Relaxed structures: Nb4VSi3

One point defect at a time was put into Nb4VSi3: Si vacancy (next to 8 Nb and 2 Si); Si vacancy (next to 8 Nb and 2 V); V vacancy. The perfect cell has 32 atoms. Its lattice was held, and the atoms relaxed.

Nb4VSi3 (C2/c), relaxed in r2SCAN:
{"group": "C2/c", "cell": {"a": 11.116, "b": 9.956, "c": 4.943, "beta": 116.4}, "sites": [["Nb", "8f", 0.0793, 0.2202, 0.0791], ["Nb", "8f", 0.2201, 0.0795, 0.7201], ["Si", "4e", 0, 0.0001, 0.25], ["Si", "8f", 0.1565, 0.3436, 0.6566], ["V", "4e", 0, 0.5, 0.25]]}

Nb4VSi3 (C2/c), relaxed in PBEsol:
{"group": "C2/c", "cell": {"a": 11.05, "b": 9.897, "c": 4.915, "beta": 116.41}, "sites": [["Nb", "8f", 0.0795, 0.2206, 0.0794], ["Nb", "8f", 0.2206, 0.0796, 0.7205], ["Si", "4e", 0, 0.0001, 0.25], ["Si", "8f", 0.1568, 0.3433, 0.6569], ["V", "4e", 0, 0.4999, 0.25]]}

A neutral Si vacancy (next to 8 Nb and 2 Si) in Nb4VSi3 (C2/c), 32-atom cell, relaxed in r2SCAN:
{"group": "C2", "cell": {"a": 11.116, "b": 9.956, "c": 9.886, "beta": 116.4}, "sites": [["Nb", "4c", 0.0792, 0.7815, 0.6612], ["Nb", "4c", 0.0792, 0.2202, 0.418], ["Nb", "4c", 0.0797, 0.2189, 0.9157], ["Nb", "4c", 0.0801, 0.7795, 0.1643], ["Nb", "4c", 0.219, 0.0786, 0.7308], ["Nb", "4c", 0.2193, 0.92, 0.4879], ["Nb", "4c", 0.2203, 0.0801, 0.2348], ["Nb", "4c", 0.2204, 0.9214, 0.9861], ["Si", "2a", 0, 0.9995, 0], ["Si", "4c", 0.0004, 0, 0.2577], ["Si", "4c", 0.1553, 0.6549, 0.4525], ["Si", "4c", 0.1556, 0.3443, 0.2044], ["Si", "4c", 0.1564, 0.3435, 0.7015], ["Si", "4c", 0.1569, 0.6574, 0.9535], ["V", "2a", 0, 0.5008, 0], ["V", "2b", 0, 0.4993, 0.5], ["V", "4c", 0.0012, 0.5, 0.7504]]}

A neutral Si vacancy (next to 8 Nb and 2 Si) in Nb4VSi3 (C2/c), 32-atom cell, relaxed in PBEsol:
{"group": "C2", "cell": {"a": 11.05, "b": 9.897, "c": 9.831, "beta": 116.41}, "sites": [["Nb", "4c", 0.0793, 0.2205, 0.4186], ["Nb", "4c", 0.0794, 0.781, 0.661], ["Nb", "4c", 0.0797, 0.2193, 0.9152], ["Nb", "4c", 0.08, 0.7793, 0.1647], ["Nb", "4c", 0.2193, 0.0788, 0.7305], ["Nb", "4c", 0.2196, 0.9199, 0.4884], ["Nb", "4c", 0.2205, 0.0802, 0.2354], ["Nb", "4c", 0.2207, 0.9212, 0.986], ["Si", "2a", 0, 0.9996, 0], ["Si", "4c", 0.0004, 0, 0.2589], ["Si", "4c", 0.1556, 0.6553, 0.4527], ["Si", "4c", 0.156, 0.3439, 0.2042], ["Si", "4c", 0.1569, 0.3431, 0.7023], ["Si", "4c", 0.1573, 0.6578, 0.9538], ["V", "2a", 0, 0.5008, 0], ["V", "2b", 0, 0.4992, 0.5], ["V", "4c", 0.0014, 0.5, 0.7505]]}

A neutral Si vacancy (next to 8 Nb and 2 V) in Nb4VSi3 (C2/c), 32-atom cell, relaxed in r2SCAN:
31
Lattice="-4.9782 -4.9782 -2.4716 4.9782 -4.9782 -2.4716 0 0 9.8864" pbc="T T T"
Nb 0.801 -7.759 -2.47
Si -1.55 -6.517 -2.51
Nb 2.725 -5.719 -2.469
V 0.025 -4.941 -1.254
Si 4.95 -4.965 -1.232
Nb -0.793 -7.764 -0.001
Si 1.56 -6.528 -0.006
Nb -2.786 -5.757 -0.01
Nb 2.798 -4.181 0.037
Si -1.557 -3.39 -0.01
Nb 0.78 -2.16 0.041
V -0.018 -4.977 1.21
Nb 0.789 -7.786 2.465
Si -1.565 -6.556 2.505
Nb 2.79 -5.782 2.481
Nb -2.782 -4.196 2.465
Si 1.538 -3.437 2.473
Nb -0.805 -2.187 2.471
V 0.006 -4.989 3.734
Si 0.001 0 3.708
Nb -0.807 -7.758 4.941
Nb -2.789 -5.813 4.948
Nb 2.814 -4.205 4.902
Nb 0.786 -2.186 4.912
Si 1.574 -6.539 4.954
Si -1.56 -3.438 4.951
Si 4.956 -4.997 6.178
V 0.052 -4.938 6.202
Si 0.011 -0.031 6.175
Nb -2.806 -4.173 7.41
Nb -0.744 -2.258 7.417

A neutral Si vacancy (next to 8 Nb and 2 V) in Nb4VSi3 (C2/c), 32-atom cell, relaxed in PBEsol:
31
Lattice="-4.9483 -4.9483 -2.4577 4.9483 -4.9483 -2.4577 0 0 9.8309" pbc="T T T"
Nb 0.796 -7.707 -2.457
Si -1.543 -6.481 -2.491
Nb 2.705 -5.684 -2.454
V 0.027 -4.908 -1.252
Si 4.922 -4.937 -1.226
Nb -0.791 -7.712 -0.002
Si 1.552 -6.492 -0.006
Nb -2.762 -5.725 -0.009
Nb 2.776 -4.154 0.034
Si -1.551 -3.363 -0.01
Nb 0.781 -2.153 0.036
Si -4.947 -4.948 1.23
V -0.015 -4.943 1.201
Nb 0.784 -7.733 2.453
Si -1.555 -6.513 2.484
Nb 2.768 -5.751 2.466
Nb -2.762 -4.168 2.453
Si 1.534 -3.412 2.459
Nb -0.8 -2.18 2.459
V 0.009 -4.958 3.714
Nb -0.811 -7.712 4.913
Si 1.566 -6.505 4.926
Nb -2.773 -5.789 4.919
Nb 2.791 -4.174 4.881
Si -1.556 -3.42 4.923
Nb 0.783 -2.179 4.887
Si 4.927 -4.968 6.143
Si 0.009 -0.029 6.142
V 0.055 -4.907 6.174
Nb -2.782 -4.15 7.368
Nb -0.742 -2.247 7.374

A neutral V vacancy in Nb4VSi3 (C2/c), 32-atom cell, relaxed in r2SCAN:
{"group": "C2", "cell": {"a": 11.116, "b": 9.956, "c": 9.886, "beta": 116.4}, "sites": [["Nb", "4c", 0.0799, 0.7809, 0.9152], ["Nb", "4c", 0.0808, 0.2197, 0.1655], ["Nb", "4c", 0.0817, 0.2174, 0.6672], ["Nb", "4c", 0.083, 0.7824, 0.4157], ["Nb", "4c", 0.2177, 0.0825, 0.4846], ["Nb", "4c", 0.2179, 0.9185, 0.233], ["Nb", "4c", 0.2187, 0.9192, 0.7345], ["Nb", "4c", 0.2195, 0.0798, 0.9855], ["Si", "2a", 0, 0.0005, 0], ["Si", "2b", 0, 0.9997, 0.5], ["Si", "4c", 0.0004, 0, 0.7502], ["Si", "4c", 0.1513, 0.349, 0.4548], ["Si", "4c", 0.1522, 0.653, 0.6972], ["Si", "4c", 0.155, 0.6543, 0.204], ["Si", "4c", 0.1557, 0.3438, 0.9517], ["V", "2a", 0, 0.4994, 0], ["V", "4c", 0.001, 0.4997, 0.7482]]}

A neutral V vacancy in Nb4VSi3 (C2/c), 32-atom cell, relaxed in PBEsol:
{"group": "C2", "cell": {"a": 11.05, "b": 9.897, "c": 9.831, "beta": 116.41}, "sites": [["Nb", "4c", 0.0799, 0.7802, 0.915], ["Nb", "4c", 0.0811, 0.2201, 0.1659], ["Nb", "4c", 0.0818, 0.2179, 0.6673], ["Nb", "4c", 0.0833, 0.7821, 0.4156], ["Nb", "4c", 0.2179, 0.083, 0.4849], ["Nb", "4c", 0.2184, 0.9184, 0.2331], ["Nb", "4c", 0.2192, 0.9189, 0.7345], ["Nb", "4c", 0.2202, 0.0797, 0.9861], ["Si", "2a", 0, 0.0005, 0], ["Si", "2b", 0, 0.9997, 0.5], ["Si", "4c", 0.0004, 0, 0.7502], ["Si", "4c", 0.1511, 0.3495, 0.456], ["Si", "4c", 0.1518, 0.6527, 0.6954], ["Si", "4c", 0.1554, 0.6546, 0.2037], ["Si", "4c", 0.156, 0.3432, 0.9523], ["V", "2a", 0, 0.4993, 0], ["V", "4c", 0.001, 0.4997, 0.7485]]}
